Relaxed structures: AgCu9

Films of AgCu9 with (010) faces were cut to different thicknesses. Each has the bulk's composition, and bare surfaces. The in-plane lattice was held at the bulk's, and all atoms relaxed.

The (010) surface of AgCu9 (C2/m), 3.6 Å film, relaxed in r2SCAN:
20
Lattice="8.137 0.0005 0 -0.0411 8.1301 0 0 0 14.8114" pbc="T T F"
Ag 4.069 0 6.191
Cu 1.53 0.805 6.555
Cu 7.303 1.649 6.57
Cu 4.882 2.558 6.624
Cu 2.426 3.215 6.627
Cu -0.021 4.065 6.569
Cu 5.67 4.916 6.627
Cu 3.214 5.572 6.624
Cu 0.793 6.482 6.57
Cu 6.566 7.325 6.555
Cu 0 0 8.242
Cu 5.691 0.851 8.184
Cu 3.235 1.507 8.187
Cu 0.813 2.417 8.241
Cu 7.283 5.714 8.241
Cu 4.861 6.623 8.187
Cu 2.405 7.28 8.184
Cu 6.587 3.26 8.257
Cu 1.509 4.87 8.257
Ag 4.048 4.065 8.621

The (010) surface of AgCu9 (C2/m), 3.6 Å film, relaxed in PBEsol:
20
Lattice="8.0979 0 0 -0.0414 8.0979 0 0 0 14.8114" pbc="T T F"
Ag 4.049 0 6.225
Cu 1.528 0.802 6.555
Cu 7.269 1.641 6.57
Cu 4.86 2.537 6.617
Cu 2.411 3.204 6.621
Cu -0.021 4.049 6.568
Cu 5.645 4.894 6.621
Cu 3.197 5.561 6.617
Cu 0.787 6.456 6.57
Cu 6.528 7.296 6.555
Cu 0 0 8.243
Cu 5.666 0.845 8.19
Cu 3.218 1.512 8.194
Cu 0.808 2.408 8.242
Cu 7.249 5.69 8.242
Cu 4.839 6.586 8.194
Cu 2.391 7.253 8.19
Cu 6.549 3.247 8.256
Cu 1.508 4.851 8.256
Ag 4.028 4.049 8.586

The (010) surface of AgCu9 (C2/m), 5.4 Å film, relaxed in r2SCAN:
30
Lattice="8.137 0.0005 0 -0.0411 8.1301 0 0 0 16.6228" pbc="T T F"
Ag 4.069 0 6.319
Cu 4.957 2.475 6.536
Cu 2.359 3.17 6.547
Cu 5.736 4.96 6.547
Cu 3.138 5.656 6.536
Cu 1.546 0.788 6.596
Cu 7.325 1.643 6.594
Cu -0.021 4.065 6.574
Cu 0.771 6.487 6.594
Cu 6.55 7.343 6.596
Cu 0 0 8.311
Cu 5.704 0.852 8.311
Cu 3.229 1.572 8.311
Cu 0.8 2.431 8.311
Cu 6.55 3.274 8.311
Ag 4.048 4.065 8.311
Cu 1.546 4.856 8.311
Cu 7.296 5.699 8.311
Cu 4.867 6.559 8.311
Cu 2.392 7.279 8.311
Cu 1.546 0.788 10.027
Cu 7.325 1.643 10.028
Cu -0.021 4.065 10.049
Cu 0.771 6.487 10.028
Cu 6.55 7.343 10.027
Cu 4.957 2.475 10.087
Cu 2.359 3.17 10.076
Cu 5.736 4.96 10.076
Cu 3.138 5.656 10.087
Ag 4.069 0 10.304

The (010) surface of AgCu9 (C2/m), 5.4 Å film, relaxed in PBEsol:
30
Lattice="8.0979 0 0 -0.0414 8.0979 0 0 0 16.6228" pbc="T T F"
Ag 4.049 0 6.342
Cu 4.924 2.463 6.541
Cu 3.132 5.635 6.541
Cu 1.542 0.787 6.599
Cu 7.286 1.635 6.598
Cu 2.352 3.163 6.553
Cu -0.021 4.049 6.579
Cu 5.704 4.935 6.553
Cu 0.771 6.463 6.598
Cu 6.515 7.311 6.599
Cu 0 0 8.311
Cu 5.675 0.844 8.311
Cu 3.215 1.57 8.311
Cu 0.794 2.422 8.311
Cu 6.513 3.26 8.311
Ag 4.028 4.049 8.311
Cu 1.543 4.838 8.311
Cu 7.262 5.676 8.311
Cu 4.842 6.528 8.311
Cu 2.382 7.254 8.311
Cu 1.542 0.787 10.024
Cu 7.286 1.635 10.025
Cu -0.021 4.049 10.043
Cu 0.771 6.463 10.025
Cu 6.515 7.311 10.024
Cu 4.924 2.463 10.082
Cu 2.352 3.163 10.07
Cu 5.704 4.935 10.07
Cu 3.132 5.635 10.082
Ag 4.049 0 10.281

The (010) surface of AgCu9 (C2/m), 7.2 Å film, relaxed in r2SCAN:
40
Lattice="8.137 0.0005 0 -0.0411 8.1301 0 0 0 18.4342" pbc="T T F"
Ag 4.069 0 6.298
Cu 4.954 2.487 6.527
Cu 2.344 3.188 6.543
Cu 5.752 4.943 6.543
Cu 3.142 5.644 6.527
Cu 1.529 0.784 6.592
Cu 7.335 1.658 6.6
Cu -0.021 4.065 6.604
Cu 0.761 6.473 6.6
Cu 6.567 7.347 6.592
Cu 3.206 1.598 8.247
Cu 4.89 6.532 8.247
Cu 0 0 8.332
Cu 5.722 0.868 8.271
Cu 0.805 2.431 8.331
Cu 6.541 3.269 8.326
Ag 4.048 4.065 8.319
Cu 1.555 4.862 8.326
Cu 7.291 5.699 8.331
Cu 2.373 7.263 8.271
Ag 4.069 0 10.115
Cu 1.576 0.797 10.108
Cu 7.311 1.634 10.103
Cu -0.021 4.065 10.103
Cu 0.785 6.496 10.103
Cu 6.52 7.334 10.108
Cu 4.91 2.467 10.187
Cu 2.394 3.198 10.163
Cu 5.702 4.933 10.163
Cu 3.186 5.663 10.187
Cu 0 0 11.83
Cu 0.782 2.408 11.834
Cu 6.587 3.282 11.842
Cu 1.508 4.849 11.842
Cu 7.314 5.723 11.834
Cu 5.772 0.878 11.892
Cu 3.163 1.579 11.907
Cu 4.933 6.552 11.907
Cu 2.324 7.253 11.892
Ag 4.048 4.065 12.136

The (010) surface of AgCu9 (C2/m), 7.2 Å film, relaxed in PBEsol:
40
Lattice="8.0979 0 0 -0.0414 8.0979 0 0 0 18.4342" pbc="T T F"
Ag 4.049 0 6.326
Cu 4.922 2.475 6.536
Cu 3.134 5.623 6.536
Cu 1.526 0.782 6.598
Cu 7.296 1.649 6.606
Cu 2.338 3.177 6.552
Cu -0.021 4.049 6.609
Cu 5.719 4.921 6.552
Cu 0.76 6.449 6.606
Cu 6.53 7.316 6.598
Cu 0 0 8.334
Cu 5.693 0.862 8.278
Cu 3.193 1.594 8.256
Cu 0.8 2.422 8.333
Cu 6.507 3.255 8.329
Ag 4.028 4.049 8.322
Cu 1.55 4.843 8.329
Cu 7.257 5.676 8.333
Cu 4.864 6.504 8.256
Cu 2.363 7.236 8.278
Ag 4.049 0 10.112
Cu 1.57 0.794 10.105
Cu 7.277 1.627 10.101
Cu -0.021 4.049 10.1
Cu 0.779 6.471 10.101
Cu 6.486 7.304 10.105
Cu 4.884 2.455 10.178
Cu 2.384 3.187 10.156
Cu 5.673 4.911 10.156
Cu 3.172 5.643 10.178
Cu 0 0 11.825
Cu 0.781 2.4 11.828
Cu 6.551 3.267 11.836
Cu 1.505 4.831 11.836
Cu 7.276 5.698 11.828
Cu 5.739 0.872 11.882
Cu 3.155 1.574 11.898
Cu 4.901 6.524 11.898
Cu 2.317 7.226 11.882
Ag 4.028 4.049 12.109
